Relaxed structures: BaSb2O6

In BaSb2O6, one Sb atom in 6 was replaced by Si or Hf. All runs used one cell of 27 atoms, in which the atoms and the lattice relaxed.

Si substituting for Sb in BaSb2O6 (P-31m), 1 in 6, spin-polarized, relaxed in PBEsol (VASP):
{"group": "R32", "cell": {"a": 9.092, "c": 17.325}, "sites": [["Ba", "9d", 0, 0.3226, 0], ["O", "18f", 0.0626, 0.8602, 0.8992], ["O", "18f", 0.0826, 0.8728, 0.2335], ["O", "18f", 0.0829, 0.8958, 0.5593], ["Sb", "6c", 0, 0, 0.1687], ["Sb", "9e", 0, 0.6805, 0.5], ["Si", "3b", 0, 0, 0.5]]}

Hf substituting for Sb in BaSb2O6 (P-31m), 1 in 6, spin-polarized, relaxed in PBEsol (VASP):
{"group": "R32", "cell": {"a": 9.341, "c": 17.134}, "sites": [["Ba", "9d", 0, 0.3396, 0], ["Hf", "3b", 0, 0, 0.5], ["O", "18f", 0.0705, 0.8601, 0.5663], ["O", "18f", 0.0719, 0.8703, 0.2325], ["O", "18f", 0.0835, 0.8778, 0.8987], ["Sb", "6c", 0, 0, 0.1662], ["Sb", "9e", 0, 0.6607, 0.5]]}
